SnPbAuI7 (P1)

SnPbAuI7 was built from Pb2AuI7 (P-1) by replacing 50% of the Pb by Sn in an ordered pattern.

We optimised the atoms and lattice with plane-wave r2SCAN in our DFT code. We then ran the hybrid HSE06 (our DFT code) on the result. For comparison we relaxed it with PBEsol (our DFT code).

Computing times, on virtual CPUs of a shared AMD EPYC server
Method | k-points | One run
r2SCAN (our DFT code) | 6×4×2 | 2.8 min on 1 CPU
PBEsol (our DFT code) | 6×4×2 | 1.7 min on 1 CPU
LAK (VASP) | 6×4×2 | not given
RS-DDH (VASP) | 3×2×1 | not given
HSE06 (our DFT code) | 3×2×1 | 72 s on 1 CPU
One run is the wall time to compute the 10-atom cell from scratch, at fixed geometry with those k-points, plus any analysis of its bands, orbitals and charges, which differs between methods. One run of RS-DDH (VASP) leaves out the run for its permittivity.

Spin-orbit coupling is left out of the properties listed below, though the crystal holds I and Pb. The formation energy's elemental references include the I2 molecule.

data_SnPbAuI7
_symmetry_space_group_name_H-M 'P1'
_symmetry_Int_Tables_number 1
_cell_length_a 4.656
_cell_length_b 7.613
_cell_length_c 12.424
_cell_angle_alpha 75.52
_cell_angle_beta 81.94
_cell_angle_gamma 73.52
loop_
_atom_site_label
_atom_site_fract_x
_atom_site_fract_y
_atom_site_fract_z
I1 0.0305 0.9969 0.4987
I2 0.0218 0.9029 0.8066
I3 0.9715 0.1042 0.1904
I4 0.2304 0.2864 0.8959
I5 0.7689 0.7164 0.1012
I6 0.3177 0.4724 0.3651
I7 0.696 0.5205 0.6381
Au1 0.998 0.0022 0.999
Sn1 0.2766 0.2285 0.6404
Pb1 0.6887 0.7696 0.3646

Property | Method and value
Band gap (eV) | r2SCAN gives 1.02, HSE06 gives 1.38, PBEsol gives 0.74
Formation energy (eV/atom) | r2SCAN gives −0.583, PBEsol gives −0.574
Volume per atom (Å³) | r2SCAN gives 40.78, PBEsol gives 37.31
Bulk modulus (GPa) | PBEsol gives 14
Shear modulus (GPa) | PBEsol gives 8
Debye temperature from elasticity (K) | PBEsol gives 113

In r2SCAN the valence edge is mainly I p; the conduction edge is mainly I p and Au d.

At 0 K, r2SCAN finds a vibration that is very soft or unstable.